Relaxed structures: Ta5Mo3

Films of Ta5Mo3 with (010) faces were cut to different thicknesses. Each has the bulk's composition, and bare surfaces. The in-plane lattice was held at the bulk's, and all atoms relaxed.

The (010) surface of Ta5Mo3 (C2/m), 4.8 Å film, relaxed in r2SCAN:
24
Lattice="10.1715 0.0077 0 -4.0949 8.3066 0 0 0 16.2007" pbc="T T F"
Ta 6.156 3.208 6.625
Ta -0.08 5.107 6.625
Ta -0.959 2.185 6.65
Ta 3.038 4.157 6.668
Ta 7.035 6.129 6.65
Mo 5.086 0.004 6.894
Mo 2.029 1.026 6.862
Mo 4.047 7.288 6.862
Ta 0 0 8.1
Ta 7.175 1.129 8.1
Ta 4.113 2.156 8.1
Mo 1.001 3.18 8.1
Mo -2.047 4.153 8.1
Mo 5.075 5.134 8.1
Ta 1.963 6.159 8.1
Ta -1.098 7.186 8.1
Mo 5.086 0.004 9.307
Mo 2.029 1.026 9.339
Mo 4.047 7.288 9.339
Ta 3.038 4.157 9.533
Ta -0.959 2.185 9.551
Ta 6.156 3.208 9.576
Ta -0.08 5.107 9.576
Ta 7.035 6.129 9.551

The (010) surface of Ta5Mo3 (C2/m), 4.8 Å film, relaxed in PBEsol:
24
Lattice="10.1114 0.0017 0 -4.0757 8.2369 0 0 0 16.2007" pbc="T T F"
Ta 6.102 3.17 6.635
Ta -0.067 5.069 6.635
Ta -0.964 2.156 6.654
Ta 3.018 4.119 6.668
Ta 7 6.082 6.654
Mo 2.015 1.019 6.835
Mo 4.021 7.22 6.835
Mo 5.056 0.001 6.871
Ta 0 0 8.1
Ta 7.122 1.099 8.1
Ta 4.069 2.118 8.1
Mo 0.993 3.143 8.1
Mo -2.038 4.118 8.1
Mo 5.043 5.096 8.1
Ta 1.967 6.121 8.1
Ta -1.086 7.139 8.1
Mo 5.056 0.001 9.33
Mo 2.015 1.019 9.366
Mo 4.021 7.22 9.366
Ta -0.964 2.156 9.546
Ta 3.018 4.119 9.533
Ta 7 6.082 9.546
Ta 6.102 3.17 9.566
Ta -0.067 5.069 9.566

The (010) surface of Ta5Mo3 (C2/m), 6.4 Å film, relaxed in r2SCAN:
32
Lattice="10.1715 0.0077 0 -4.0949 8.3066 0 0 0 17.801" pbc="T T F"
Mo 1.89 1.421 6.61
Ta -0.923 2.233 6.552
Ta 6.081 3.319 6.604
Ta 3.038 4.157 6.559
Ta -0.004 4.995 6.604
Ta 7 6.082 6.552
Mo 4.186 6.894 6.61
Mo 5.086 0.004 6.677
Ta 0 0 7.996
Ta 7.07 0.998 7.999
Mo -2.047 4.153 8.036
Ta -0.994 7.316 7.999
Ta 4.079 1.988 8.107
Mo 1.044 3.14 8.127
Mo 5.032 5.175 8.127
Ta 1.998 6.326 8.107
Mo 1.994 1.017 9.674
Ta -1.041 2.169 9.694
Ta 7.117 6.145 9.694
Mo 4.083 7.297 9.674
Mo 5.086 0.004 9.765
Ta 6.139 3.167 9.802
Ta 3.038 4.157 9.805
Ta -0.063 5.147 9.802
Mo -2.047 4.153 11.124
Ta 0 0 11.242
Ta 7.129 0.846 11.197
Ta 3.961 1.925 11.249
Mo 1.148 2.737 11.191
Mo 4.929 5.578 11.191
Ta 2.115 6.39 11.249
Ta -1.052 7.468 11.197

The (010) surface of Ta5Mo3 (C2/m), 6.4 Å film, relaxed in PBEsol:
32
Lattice="10.1114 0.0017 0 -4.0757 8.2369 0 0 0 17.801" pbc="T T F"
Ta 3.018 4.119 6.529
Mo 1.948 1.421 6.624
Ta -0.885 2.256 6.56
Ta 6.025 3.262 6.604
Ta 0.011 4.977 6.604
Ta 6.921 5.983 6.56
Mo 4.088 6.818 6.624
Mo 5.056 0.001 6.715
Ta 0 0 7.973
Ta 7.041 0.978 8.002
Mo -2.038 4.118 8.045
Ta -1.005 7.26 8.002
Ta 4.054 1.995 8.137
Mo 1.042 3.111 8.14
Mo 4.994 5.127 8.14
Ta 1.982 6.244 8.137
Mo 1.976 1.008 9.661
Ta -1.036 2.124 9.664
Ta 7.072 6.114 9.664
Mo 4.06 7.231 9.661
Mo 5.056 0.001 9.756
Ta 6.088 3.143 9.799
Ta 3.018 4.119 9.828
Ta -0.052 5.096 9.799
Mo -2.038 4.118 11.086
Ta 7.104 0.859 11.197
Ta 3.903 1.864 11.241
Mo 1.07 2.698 11.177
Mo 4.966 5.54 11.177
Ta 2.133 6.375 11.241
Ta -1.068 7.379 11.197
Ta 0 0 11.272

The (010) surface of Ta5Mo3 (C2/m), 8.0 Å film, relaxed in r2SCAN:
40
Lattice="10.1715 0.0077 0 -4.0949 8.3066 0 0 0 19.4013" pbc="T T F"
Mo 5.086 0.004 6.634
Mo 1.851 1.359 6.64
Ta -0.994 2.175 6.611
Ta 6.099 3.235 6.637
Ta 3.038 4.157 6.589
Ta -0.022 5.08 6.637
Ta 7.071 6.14 6.611
Mo 4.226 6.955 6.64
Ta 7.067 0.97 8.026
Ta -0.991 7.345 8.026
Ta 0 0 8.058
Ta 4.037 1.997 8.058
Mo 1.009 3.134 8.103
Mo -2.047 4.153 8.054
Mo 5.067 5.18 8.103
Ta 2.039 6.318 8.058
Mo 5.086 0.004 9.701
Mo 1.983 1.094 9.701
Ta 9.099 2.118 9.701
Ta 6.123 3.154 9.701
Ta 3.038 4.157 9.701
Ta -0.046 5.16 9.701
Ta -3.023 6.196 9.701
Mo 4.094 7.22 9.701
Ta 0 0 11.343
Ta 4.037 1.997 11.343
Mo 1.009 3.134 11.299
Mo -2.047 4.153 11.347
Mo 5.067 5.18 11.299
Ta 2.039 6.318 11.343
Ta 7.067 0.97 11.375
Ta -0.991 7.345 11.375
Mo 5.086 0.004 12.767
Mo 1.851 1.359 12.762
Ta -0.994 2.175 12.79
Ta 6.099 3.235 12.764
Ta 3.038 4.157 12.812
Ta -0.022 5.08 12.764
Ta 7.071 6.14 12.79
Mo 4.226 6.955 12.762

The (010) surface of Ta5Mo3 (C2/m), 8.0 Å film, relaxed in PBEsol:
40
Lattice="10.1114 0.0017 0 -4.0757 8.2369 0 0 0 19.4013" pbc="T T F"
Ta -0.995 2.195 6.632
Ta 6.09 3.204 6.636
Ta 3.018 4.119 6.633
Ta -0.054 5.035 6.636
Ta 7.031 6.043 6.632
Mo 5.056 0.001 6.685
Mo 1.938 1.178 6.741
Mo 4.098 7.06 6.741
Ta 7.052 0.976 8.037
Ta -1.017 7.263 8.037
Ta 0 0 8.064
Ta 4.033 1.998 8.068
Mo 1.012 3.092 8.093
Mo -2.038 4.118 8.077
Mo 5.024 5.147 8.093
Ta 2.003 6.241 8.068
Mo 5.056 0.001 9.701
Mo 1.962 1.062 9.701
Ta -1.035 2.098 9.701
Ta 6.071 3.12 9.701
Ta 3.018 4.119 9.701
Ta -0.035 5.118 9.701
Ta 7.071 6.141 9.701
Mo 4.074 7.177 9.701
Ta 0 0 11.337
Ta 4.033 1.998 11.333
Mo 1.012 3.092 11.308
Mo -2.038 4.118 11.324
Mo 5.024 5.147 11.308
Ta 2.003 6.241 11.333
Ta 7.052 0.976 11.364
Ta -1.017 7.263 11.364
Mo 5.056 0.001 12.717
Mo 1.938 1.178 12.66
Mo 4.098 7.06 12.66
Ta -0.995 2.195 12.77
Ta 6.09 3.204 12.766
Ta 3.018 4.119 12.769
Ta -0.054 5.035 12.766
Ta 7.031 6.043 12.77
